Relaxed structures: MgCd2Sn3O6

In MgCd2Sn3O6, one Cd atom in 4 (site 1 of 2) was replaced by Ga or In. All runs used one cell of 24 atoms, in which the atoms and the lattice relaxed.

Ga substituting for Cd (site 1 of 2) in MgCd2Sn3O6 (P1), 1 in 4, relaxed in r2SCAN+D3(BJ):
24
Lattice="1.2372 5.5474 -5.517 1.5927 -5.2887 -5.151 -6.9884 -2.4534 -0.4568" pbc="T T T"
O -0.886 -0.922 -10.652
Sn -0.358 -2.365 -9.226
O 1.363 -1.045 -9.067
O -3.933 -1.059 -7.876
Cd -2.242 -2.46 -7.274
Sn 1.361 0.21 -7.285
O -4.228 -3.793 -7.202
Cd -3.752 0.28 -5.926
Ga -3.476 -5.145 -5.786
O -1.913 1.662 -5.654
O -2.034 -3.914 -5.524
O -2.036 -1.137 -5.492
Mg -0.662 0.236 -5.095
Mg -0.577 -5.23 -4.96
Sn -1.781 -2.482 -3.984
Sn -5.426 -5.097 -3.813
Sn -5.603 0.361 -3.802
O -0.034 -1.168 -3.726
O -0.15 -3.816 -3.621
O -0.236 1.521 -3.535
O -5.377 -3.833 -2.169
O -5.311 -1.043 -2.161
Cd -3.525 -2.518 -1.867
Sn 0.033 0.036 -1.916

Ga substituting for Cd (site 1 of 2) in MgCd2Sn3O6 (P1), 1 in 4, relaxed in rVV10 (doubtful: it relaxed to a cell whose proportions differ from the given one's by over 8%):
24
Lattice="1.2406 5.6822 -5.607 1.6067 -5.4183 -5.2338 -7.1508 -2.5128 -0.4961" pbc="T T T"
O -0.92 -0.948 -10.885
O 1.317 -1.072 -9.221
O -4.066 -1.062 -7.967
O -4.281 -3.872 -7.423
Cd -2.322 -2.48 -7.395
Sn 1.374 0.206 -7.393
Cd -3.839 0.312 -6.034
Ga -3.547 -5.272 -5.937
O -1.955 1.687 -5.781
O -2.059 -4.01 -5.655
O -2.115 -1.152 -5.575
Mg -0.731 0.228 -5.143
Mg -0.625 -5.354 -5.018
Sn -2.034 2.994 -4.179
Sn -1.834 -2.558 -4.053
Sn -5.569 -5.217 -3.886
Sn -5.788 0.341 -3.937
O -0.072 -1.191 -3.775
O -0.168 -3.936 -3.659
O -0.299 1.551 -3.602
O -5.432 -1.068 -2.267
O -5.53 -3.921 -2.191
Cd -3.641 -2.596 -1.933
Sn 0.014 0.037 -1.918

In substituting for Cd (site 1 of 2) in MgCd2Sn3O6 (P1), 1 in 4, relaxed in r2SCAN+D3(BJ):
24
Lattice="1.4224 5.4852 -5.4084 1.4321 -5.4688 -5.3888 -7.1855 -2.7308 -0.5636" pbc="T T T"
O -0.709 -1.33 -11.022
O 1.231 -1.369 -9.146
O -4.196 -1.377 -7.751
O -4.178 -4.116 -7.746
Cd -2.319 -2.684 -7.445
Sn 1.396 0 -7.383
In -3.779 -5.456 -6.02
Cd -3.807 0.016 -5.928
O -2.122 -4.109 -5.653
O -2.041 -1.378 -5.638
O -2.025 1.407 -5.636
Mg -0.719 -5.465 -5.176
Mg -0.713 0.007 -5.152
Sn -1.897 -2.728 -4.114
Sn -1.9 2.751 -4.111
Sn -5.761 0.001 -3.963
Sn -5.774 -5.463 -3.88
O -0.217 -4.086 -3.739
O -0.206 -1.37 -3.687
O -0.199 1.376 -3.675
O -5.588 -4.077 -2.33
O -5.569 -1.337 -2.336
Cd -3.72 -2.764 -2.034
Sn -0.003 0.009 -1.948

In substituting for Cd (site 1 of 2) in MgCd2Sn3O6 (P1), 1 in 4, relaxed in rVV10 (doubtful: it relaxed to a cell whose proportions differ from the given one's by over 8%):
24
Lattice="1.4208 5.6044 -5.4936 1.4513 -5.5784 -5.4587 -7.3245 -2.7736 -0.5944" pbc="T T T"
O -0.737 -1.339 -11.201
O 1.226 -1.374 -9.284
O -4.277 -4.188 -7.863
O -4.283 -1.389 -7.901
Cd -2.395 -2.73 -7.564
Sn 1.398 0.008 -7.466
In -3.848 -5.561 -6.119
Cd -3.891 0.027 -6.05
O -2.151 -4.189 -5.759
O -2.094 -1.387 -5.739
O -2.074 1.438 -5.742
Mg -0.755 -5.568 -5.219
Mg -0.767 0.018 -5.203
Sn -1.958 -2.774 -4.181
Sn -1.96 2.817 -4.184
Sn -5.891 0.02 -4.056
Sn -5.907 -5.558 -3.973
O -0.25 -4.167 -3.786
O -0.238 -1.378 -3.747
O -0.227 1.41 -3.736
O -5.7 -4.155 -2.378
O -5.669 -1.356 -2.395
Cd -3.809 -2.816 -2.073
Sn -0.015 0.012 -1.955
